Computed properties of Ca3La4 (I4/mmm)

The starting structure is a calculated one from the Alexandria database (agm005533818).

How was it computed?
r2SCAN: meta-GGA DFT (our DFT code), gave the structure
HSE06: hybrid DFT (our DFT code), at the r2SCAN geometry
PBEsol: plane-wave DFT (our DFT code), relaxed for itself
MACE-MPA-0: machine-learned potential, relaxed for itself

Computing times, on virtual CPUs of a shared AMD EPYC server
Method | k-points | One run
r2SCAN (our DFT code) | 9×9×9 | 97 s on 2 CPUs
r2SCAN (VASP) | 9×9×9 | not given
PBEsol (our DFT code) | 9×9×9 | 1.7 min on 1 CPU
r2SCAN+D3(BJ)+SOC (our DFT code) | 9×9×9 | 4 min on 2 CPUs
HSE06 (our DFT code) | 9×9×9 | 72 s on 16 CPUs
MACE-MPA-0 | n/a | under 1 s on 1 CPU
One run is the wall time to compute the 7-atom cell from scratch, at fixed geometry with those k-points, plus any analysis of its bands, orbitals and charges, which differs between methods.

HSE06 tends to make a metal's bands too wide and its moments too large, so a GGA is often nearer to measurement. The density of states is a broadened average over interpolated bands, and can be 20% or more from the value at the Fermi level itself.

What does the calculation predict?
Property | r2SCAN | HSE06 | PBEsol | MACE-MPA-0
Formation energy (eV/atom) | 0.023 | n/a | 0.032 | 0.021
Volume per atom (Å³) | 39.94 | n/a | 36.91 | 39.23
Bulk modulus (GPa) | n/a | n/a | 23 | 23
Density of states at E_F (states/eV per atom) | 1.23 | 1.06 | 1.24 | n/a
Shear modulus (GPa) | n/a | n/a | 13 | 16
Debye temperature from elasticity (K) | n/a | n/a | 169 | 190
Highest phonon at Γ (cm⁻¹) | n/a | n/a | 151 | 144

It has no band gap in r2SCAN, and the states at the Fermi level are mainly La d. It has none in HSE06 either.

What is known of its stability?
At 0 K, PBEsol finds no imaginary vibration at the zone centre. In r2SCAN it is unstable against its elements.

Where are the atoms?
The crystal is tetragonal (I4/mmm). Its primitive cell in POSCAR format:
Ca3La4
1.0
0 -3.8132 0
-3.8132 0 0
1.9066 -1.9066 -19.2271
Ca La
3 4
Direct
0 0 0
0.2878 0.7122 0.4244
0.7122 0.2878 0.5756
0.1378 0.8622 0.7244
0.8622 0.1378 0.2756
0.4255 0.5745 0.1491
0.5745 0.4255 0.8509